Relaxed structures: TaNbRu4Co2

One point defect at a time was put into TaNbRu4Co2: Ru vacancy; Nb-on-Ta antisite. The perfect cell has 32 atoms. Its lattice was held, and the atoms relaxed.

A neutral Ru vacancy in TaNbRu4Co2 (P4/mmm), 32-atom cell, relaxed in r2SCAN:
{"group": "Imm2", "cell": {"a": 7.59, "b": 7.59, "c": 15.127}, "sites": [["Co", "4d", 0, 0.2521, 0.9995], ["Co", "4d", 0, 0.2523, 0.7506], ["Co", "4d", 0, 0.2575, 0.2478], ["Co", "4d", 0, 0.258, 0.5025], ["Nb", "4c", 0.2449, 0, 0.4973], ["Nb", "4c", 0.2474, 0, 0.0011], ["Ru", "2a", 0, 0, 0.1275], ["Ru", "2a", 0, 0, 0.6227], ["Ru", "2a", 0, 0, 0.8749], ["Ru", "2b", 0, 0.5, 0.1223], ["Ru", "2b", 0, 0.5, 0.3745], ["Ru", "2b", 0, 0.5, 0.6284], ["Ru", "2b", 0, 0.5, 0.8746], ["Ru", "8e", 0.242, 0.2504, 0.3747], ["Ru", "8e", 0.2499, 0.25, 0.1252], ["Ta", "4c", 0.2438, 0, 0.2525], ["Ta", "4c", 0.2463, 0, 0.749]]}

A neutral Ru vacancy in TaNbRu4Co2 (P4/mmm), 32-atom cell, relaxed in PBEsol:
{"group": "Imm2", "cell": {"a": 7.551, "b": 7.551, "c": 15.077}, "sites": [["Co", "4d", 0, 0.2524, 0.9995], ["Co", "4d", 0, 0.2526, 0.7505], ["Co", "4d", 0, 0.2577, 0.2477], ["Co", "4d", 0, 0.2581, 0.5026], ["Nb", "4c", 0.244, 0, 0.4971], ["Nb", "4c", 0.2474, 0, 0.001], ["Ru", "2a", 0, 0, 0.1271], ["Ru", "2a", 0, 0, 0.6229], ["Ru", "2a", 0, 0, 0.8751], ["Ru", "2b", 0, 0.5, 0.1219], ["Ru", "2b", 0, 0.5, 0.3747], ["Ru", "2b", 0, 0.5, 0.6284], ["Ru", "2b", 0, 0.5, 0.8748], ["Ru", "8e", 0.2423, 0.2506, 0.3749], ["Ru", "8e", 0.25, 0.2499, 0.125], ["Ta", "4c", 0.2429, 0, 0.2528], ["Ta", "4c", 0.2464, 0, 0.7491]]}

A neutral Nb-on-Ta antisite in TaNbRu4Co2 (P4/mmm), 32-atom cell, relaxed in r2SCAN:
{"group": "I4/mmm", "cell": {"a": 7.59, "c": 15.127}, "sites": [["Co", "8f", 0.25, 0.25, 0.25], ["Co", "8h", 0.2496, 0.2496, 0.5], ["Nb", "2a", 0, 0, 0], ["Nb", "4d", 0, 0.5, 0.25], ["Nb", "4e", 0, 0, 0.2499], ["Ru", "16n", 0, 0.2501, 0.1249], ["Ru", "16n", 0, 0.2501, 0.3751], ["Ta", "2b", 0, 0, 0.5], ["Ta", "4c", 0, 0.5, 0]]}

A neutral Nb-on-Ta antisite in TaNbRu4Co2 (P4/mmm), 32-atom cell, relaxed in PBEsol:
{"group": "I4/mmm", "cell": {"a": 7.551, "c": 15.077}, "sites": [["Co", "8f", 0.25, 0.25, 0.25], ["Co", "8h", 0.2498, 0.2498, 0.5], ["Nb", "2a", 0, 0, 0], ["Nb", "4d", 0, 0.5, 0.25], ["Nb", "4e", 0, 0, 0.2499], ["Ru", "16n", 0, 0.25, 0.1249], ["Ru", "16n", 0, 0.2501, 0.375], ["Ta", "2b", 0, 0, 0.5], ["Ta", "4c", 0, 0.5, 0]]}
